Relaxed structures: CaMg6La

In CaMg6La, one Mg atom in 36 (site 1 of 2) was replaced by Ag or Pb. All runs used one cell of 48 atoms, in which the atoms and the lattice relaxed.

Ag substituting for Mg (site 1 of 2) in CaMg6La (P-6m2), 1 in 36, relaxed in r2SCAN (doubtful: the cells may differ in a second way, such as a distortion that only some of them made, so their differences needn't come from the stated change):
{"group": "C2", "cell": {"a": 20.778, "b": 12.22, "c": 12.438, "beta": 124.19}, "sites": [["Ag", "2a", 0, 0.8652, 0], ["Ca", "2a", 0, 0.3206, 0], ["Ca", "2b", 0, 0.8233, 0.5], ["Ca", "4c", 0.1738, 0.8087, 0.0405], ["Ca", "4c", 0.1796, 0.3119, 0.5443], ["La", "4c", 0.0698, 0.6519, 0.2007], ["La", "4c", 0.0725, 0.1456, 0.71], ["La", "4c", 0.249, 0.1321, 0.25], ["Mg", "2b", 0, 0.3601, 0.5], ["Mg", "4c", 0.0113, 0.3944, 0.262], ["Mg", "4c", 0.012, 0.8909, 0.7646], ["Mg", "4c", 0.0722, 0.0655, 0.9834], ["Mg", "4c", 0.0756, 0.5739, 0.4829], ["Mg", "4c", 0.0868, 0.6575, 0.7564], ["Mg", "4c", 0.0871, 0.1623, 0.2601], ["Mg", "4c", 0.1065, 0.0297, 0.4889], ["Mg", "4c", 0.1078, 0.5264, 0.9887], ["Mg", "4c", 0.1356, 0.9304, 0.2535], ["Mg", "4c", 0.1426, 0.4261, 0.7623], ["Mg", "4c", 0.1629, 0.7972, 0.4902], ["Mg", "4c", 0.1634, 0.2942, 0.9924], ["Mg", "4c", 0.1742, 0.3848, 0.2609], ["Mg", "4c", 0.1746, 0.8835, 0.7617], ["Mg", "4c", 0.2373, 0.5624, 0.4827], ["Mg", "4c", 0.2373, 0.0595, 0.9854], ["Mg", "4c", 0.2499, 0.0969, 0.751]]}

Ag substituting for Mg (site 1 of 2) in CaMg6La (P-6m2), 1 in 36, relaxed in PBEsol:
{"group": "C2", "cell": {"a": 20.165, "b": 12.069, "c": 12.385, "beta": 122.84}, "sites": [["Ag", "2a", 0, 0.8531, 0], ["Ca", "2a", 0, 0.3032, 0], ["Ca", "2b", 0, 0.8061, 0.5], ["Ca", "4c", 0.159, 0.7995, 0.002], ["Ca", "4c", 0.1681, 0.3044, 0.5059], ["La", "4c", 0.0739, 0.6585, 0.2205], ["La", "4c", 0.0812, 0.1521, 0.7448], ["La", "4c", 0.2488, 0.6512, 0.7455], ["Mg", "2b", 0, 0.3282, 0.5], ["Mg", "4c", 0.0006, 0.401, 0.7485], ["Mg", "4c", 0.0022, 0.9065, 0.247], ["Mg", "4c", 0.0815, 0.0546, 0], ["Mg", "4c", 0.0821, 0.5595, 0.4917], ["Mg", "4c", 0.0838, 0.6316, 0.7478], ["Mg", "4c", 0.0849, 0.1366, 0.2538], ["Mg", "4c", 0.0869, 0.0516, 0.5009], ["Mg", "4c", 0.0956, 0.5365, 0.9996], ["Mg", "4c", 0.1622, 0.9092, 0.2499], ["Mg", "4c", 0.1645, 0.8161, 0.4917], ["Mg", "4c", 0.1654, 0.4046, 0.7526], ["Mg", "4c", 0.1685, 0.9005, 0.7526], ["Mg", "4c", 0.1698, 0.3993, 0.2534], ["Mg", "4c", 0.1708, 0.3116, 0.0003], ["Mg", "4c", 0.245, 0.5579, 0.4906], ["Mg", "4c", 0.2457, 0.0544, 0.9997], ["Mg", "4c", 0.2492, 0.1279, 0.751]]}

Pb substituting for Mg (site 1 of 2) in CaMg6La (P-6m2), 1 in 36, relaxed in r2SCAN:
{"group": "C2", "cell": {"a": 20.346, "b": 12.361, "c": 12.453, "beta": 122.89}, "sites": [["Ca", "2a", 0, 0.3012, 0], ["Ca", "2b", 0, 0.8008, 0.5], ["Ca", "4c", 0.1631, 0.7981, 0.0017], ["Ca", "4c", 0.1681, 0.3007, 0.5064], ["La", "4c", 0.0787, 0.6567, 0.2345], ["La", "4c", 0.0797, 0.1564, 0.7399], ["La", "4c", 0.2498, 0.6561, 0.749], ["Mg", "2b", 0, 0.3391, 0.5], ["Mg", "4c", 0, 0.4039, 0.7478], ["Mg", "4c", 0.0007, 0.9095, 0.2488], ["Mg", "4c", 0.0817, 0.0553, 0.9979], ["Mg", "4c", 0.0836, 0.6249, 0.7484], ["Mg", "4c", 0.0841, 0.5562, 0.4967], ["Mg", "4c", 0.0846, 0.1331, 0.2524], ["Mg", "4c", 0.0887, 0.0472, 0.5006], ["Mg", "4c", 0.0919, 0.5378, 0.9999], ["Mg", "4c", 0.1646, 0.9124, 0.2501], ["Mg", "4c", 0.1653, 0.8205, 0.4945], ["Mg", "4c", 0.1665, 0.4084, 0.7529], ["Mg", "4c", 0.1683, 0.9035, 0.7521], ["Mg", "4c", 0.1686, 0.3188, 0.9974], ["Mg", "4c", 0.1698, 0.4023, 0.2537], ["Mg", "4c", 0.2458, 0.0531, 0.9972], ["Mg", "4c", 0.2476, 0.5546, 0.496], ["Mg", "4c", 0.2497, 0.1227, 0.751], ["Pb", "2a", 0, 0.8347, 0]]}

Pb substituting for Mg (site 1 of 2) in CaMg6La (P-6m2), 1 in 36, relaxed in PBEsol:
{"group": "C2", "cell": {"a": 20.262, "b": 11.997, "c": 12.461, "beta": 122.8}, "sites": [["Ca", "2a", 0, 0.3053, 0], ["Ca", "2b", 0, 0.8068, 0.5], ["Ca", "4c", 0.1641, 0.8052, 0.9999], ["Ca", "4c", 0.1678, 0.3072, 0.5022], ["La", "4c", 0.0815, 0.6504, 0.2442], ["La", "4c", 0.0821, 0.15, 0.7478], ["La", "4c", 0.2496, 0.1504, 0.2507], ["Mg", "2b", 0, 0.3223, 0.5], ["Mg", "4c", 0.0018, 0.9037, 0.2496], ["Mg", "4c", 0.002, 0.4009, 0.7491], ["Mg", "4c", 0.0811, 0.055, 0.9994], ["Mg", "4c", 0.0825, 0.5572, 0.4992], ["Mg", "4c", 0.0837, 0.6331, 0.7489], ["Mg", "4c", 0.0839, 0.136, 0.2516], ["Mg", "4c", 0.0862, 0.0563, 0.501], ["Mg", "4c", 0.0883, 0.548, 0.9999], ["Mg", "4c", 0.1643, 0.9044, 0.2495], ["Mg", "4c", 0.1654, 0.8179, 0.4974], ["Mg", "4c", 0.1655, 0.402, 0.7514], ["Mg", "4c", 0.1682, 0.3165, 0.9995], ["Mg", "4c", 0.1688, 0.9011, 0.7509], ["Mg", "4c", 0.17, 0.4009, 0.2515], ["Mg", "4c", 0.2494, 0.1336, 0.7503], ["Mg", "4c", 0.2495, 0.0576, 0.5017], ["Mg", "4c", 0.2498, 0.0565, 0.9996], ["Pb", "2a", 0, 0.8185, 0]]}
